Relaxed structures: PbSrTi2O6

A uniaxial stress strained PbSrTi2O6 along [110]. Positive strain is tensile. The atoms and the rest of the lattice relaxed, so that the only stress is the imposed one.

PbSrTi2O6 (P4mm), -3% uniaxial strain along [110], relaxed in PBE (ABINIT):
{"group": "Cmm2", "cell": {"a": 5.384, "b": 5.445, "c": 9.084}, "sites": [["O", "2a", 0, 0, 0.2563], ["O", "2a", 0, 0, 0.7593], ["O", "4c", 0.25, 0.25, 0.0162], ["O", "4c", 0.25, 0.25, 0.5123], ["Pb", "2b", 0, 0.5, 0.8297], ["Sr", "2b", 0, 0.5, 0.333], ["Ti", "2a", 0, 0, 0.0619], ["Ti", "2a", 0, 0, 0.5627]]}

PbSrTi2O6 (P4mm), -1.5% uniaxial strain along [110], relaxed in PBE (ABINIT) (doubtful):
{"group": "Cmm2", "cell": {"a": 5.467, "b": 5.535, "c": 8.389}, "sites": [["O", "2a", 0, 0, 0.2689], ["O", "2a", 0, 0, 0.7705], ["O", "4c", 0.25, 0.25, 0.0245], ["O", "4c", 0.25, 0.25, 0.5161], ["Pb", "2b", 0, 0.5, 0.8152], ["Sr", "2b", 0, 0.5, 0.3148], ["Ti", "2a", 0, 0, 0.0556], ["Ti", "2a", 0, 0, 0.5538]]}

PbSrTi2O6 (P4mm), +1.5% uniaxial strain along [110], relaxed in PBE (ABINIT) (doubtful):
{"group": "Cmm2", "cell": {"a": 5.544, "b": 5.633, "c": 8.068}, "sites": [["O", "2a", 0, 0, 0.2239], ["O", "2a", 0, 0, 0.725], ["O", "4c", 0.25, 0.25, 0.4801], ["O", "4c", 0.25, 0.25, 0.9702], ["Pb", "2b", 0, 0.5, 0.1937], ["Sr", "2b", 0, 0.5, 0.695], ["Ti", "2a", 0, 0, 0.4522], ["Ti", "2a", 0, 0, 0.9497]]}

PbSrTi2O6 (P4mm), +3% uniaxial strain along [110], relaxed in PBE (ABINIT):
{"group": "Cmm2", "cell": {"a": 5.536, "b": 5.717, "c": 7.992}, "sites": [["O", "2a", 0, 0, 0.2226], ["O", "2a", 0, 0, 0.7237], ["O", "4c", 0.25, 0.25, 0.4789], ["O", "4c", 0.25, 0.25, 0.9691], ["Pb", "2b", 0, 0.5, 0.1956], ["Sr", "2b", 0, 0.5, 0.6969], ["Ti", "2a", 0, 0, 0.4537], ["Ti", "2a", 0, 0, 0.9513]]}

PbSrTi2O6 (P4mm), +3% uniaxial strain along [110], other dimensions held, relaxed in PBE (ABINIT) (doubtful):
{"group": "Cmm2", "cell": {"a": 5.55, "b": 5.717, "c": 8.175}, "sites": [["O", "2a", 0, 0, 0.227], ["O", "2a", 0, 0, 0.7289], ["O", "4c", 0.25, 0.25, 0.482], ["O", "4c", 0.25, 0.25, 0.9733], ["Pb", "2b", 0, 0.5, 0.1872], ["Sr", "2b", 0, 0.5, 0.6881], ["Ti", "2a", 0, 0, 0.4499], ["Ti", "2a", 0, 0, 0.9484]]}
